Relaxed structures: MoAsF

A uniaxial stress strained MoAsF along [1-100]. Positive strain is tensile. Indices refer to the conventional cell of the ordered crystal (R3m). The atoms and the rest of the lattice relaxed, so that the only stress is the imposed one.

MoAsF (R3m), relaxed in rVV10 (VASP):
{"group": "R3m", "cell": {"a": 3.104, "c": 18.095}, "sites": [["As", "3a", 0, 0, 0.7591], ["F", "3a", 0, 0, 0.5843], ["Mo", "3a", 0, 0, 0.9906]]}

MoAsF (R3m), relaxed in LDA (CP2K):
{"group": "R3m", "cell": {"a": 3.004, "c": 17.651}, "sites": [["As", "3a", 0, 0, 0.7595], ["F", "3a", 0, 0, 0.5841], ["Mo", "3a", 0, 0, 0.9903]]}

MoAsF (R3m), +0.75% uniaxial strain along [1-100], relaxed in PBE+D3(BJ) (GPAW) (doubtful):
{"group": "Cm", "cell": {"a": 5.289, "b": 3.026, "c": 6.255, "beta": 106.28}, "sites": [["As", "2a", 0.2584, 0.5, 0.2766], ["F", "2a", 0.0851, 0.5, 0.7532], ["Mo", "2a", 0.4905, 0.5, 0.9722]]}

MoAsF (R3m), +0.75% uniaxial strain along [1-100], relaxed in rVV10 (VASP):
{"group": "Cm", "cell": {"a": 5.416, "b": 3.099, "c": 6.278, "beta": 106.59}, "sites": [["As", "2a", 0.2585, 0.5, 0.2772], ["F", "2a", 0.0852, 0.5, 0.7532], ["Mo", "2a", 0.4904, 0.5, 0.9716]]}

MoAsF (R3m), +0.75% uniaxial strain along [1-100], relaxed in LDA (CP2K):
{"group": "Cm", "cell": {"a": 5.243, "b": 3.0, "c": 6.119, "beta": 106.48}, "sites": [["As", "2a", 0.2589, 0.5, 0.2786], ["F", "2a", 0.0849, 0.5, 0.7526], ["Mo", "2a", 0.4901, 0.5, 0.9709]]}

MoAsF (R3m), +1.5% uniaxial strain along [1-100], relaxed in PBE+D3(BJ) (GPAW):
{"group": "Cm", "cell": {"a": 5.328, "b": 3.024, "c": 6.233, "beta": 106.32}, "sites": [["As", "2a", 0.258, 0.5, 0.2769], ["F", "2a", 0.0856, 0.5, 0.7531], ["Mo", "2a", 0.4904, 0.5, 0.972]]}

MoAsF (R3m), +1.5% uniaxial strain along [1-100], relaxed in rVV10 (VASP):
{"group": "Cm", "cell": {"a": 5.456, "b": 3.094, "c": 6.256, "beta": 106.53}, "sites": [["As", "2a", 0.2573, 0.5, 0.2775], ["F", "2a", 0.0864, 0.5, 0.7531], ["Mo", "2a", 0.4903, 0.5, 0.9714]]}

MoAsF (R3m), +1.5% uniaxial strain along [1-100], relaxed in LDA (CP2K):
{"group": "Cm", "cell": {"a": 5.282, "b": 2.996, "c": 6.099, "beta": 106.45}, "sites": [["As", "2a", 0.2579, 0.5, 0.2787], ["F", "2a", 0.0863, 0.5, 0.7527], ["Mo", "2a", 0.4899, 0.5, 0.9706]]}

MoAsF (R3m), +2.25% uniaxial strain along [1-100], relaxed in PBE+D3(BJ) (GPAW):
{"group": "Cm", "cell": {"a": 5.367, "b": 3.019, "c": 6.22, "beta": 106.32}, "sites": [["As", "2a", 0.2571, 0.5, 0.2768], ["F", "2a", 0.0868, 0.5, 0.7534], ["Mo", "2a", 0.4901, 0.5, 0.9719]]}

MoAsF (R3m), +2.25% uniaxial strain along [1-100], relaxed in rVV10 (VASP):
{"group": "Cm", "cell": {"a": 5.496, "b": 3.09, "c": 6.241, "beta": 106.61}, "sites": [["As", "2a", 0.2568, 0.5, 0.2776], ["F", "2a", 0.0871, 0.5, 0.7532], ["Mo", "2a", 0.4901, 0.5, 0.9712]]}

MoAsF (R3m), +2.25% uniaxial strain along [1-100], relaxed in LDA (CP2K):
{"group": "Cm", "cell": {"a": 5.321, "b": 2.991, "c": 6.079, "beta": 106.5}, "sites": [["As", "2a", 0.2575, 0.5, 0.2789], ["F", "2a", 0.0868, 0.5, 0.7526], ["Mo", "2a", 0.4897, 0.5, 0.9705]]}

MoAsF (R3m), +2.25% uniaxial strain along [1-100], other dimensions held, relaxed in PBE+D3(BJ) (GPAW):
{"group": "Cm", "cell": {"a": 5.367, "b": 3.031, "c": 6.279, "beta": 106.56}, "sites": [["As", "2a", 0.2418, 0, 0.7256], ["F", "2a", 0.4144, 0, 0.2445], ["Mo", "2a", 0.0098, 0, 0.0279]]}

MoAsF (R3m), +2.25% uniaxial strain along [1-100], other dimensions held, relaxed in rVV10 (VASP):
{"group": "Cm", "cell": {"a": 5.496, "b": 3.104, "c": 6.304, "beta": 106.9}, "sites": [["As", "2a", 0.2583, 0.5, 0.275], ["F", "2a", 0.0857, 0.5, 0.7555], ["Mo", "2a", 0.49, 0.5, 0.9714]]}

MoAsF (R3m), +2.25% uniaxial strain along [1-100], other dimensions held, relaxed in LDA (CP2K):
{"group": "Cm", "cell": {"a": 5.321, "b": 3.004, "c": 6.146, "beta": 106.77}, "sites": [["As", "2a", 0.2586, 0.5, 0.2761], ["F", "2a", 0.0858, 0.5, 0.7552], ["Mo", "2a", 0.4896, 0.5, 0.9706]]}
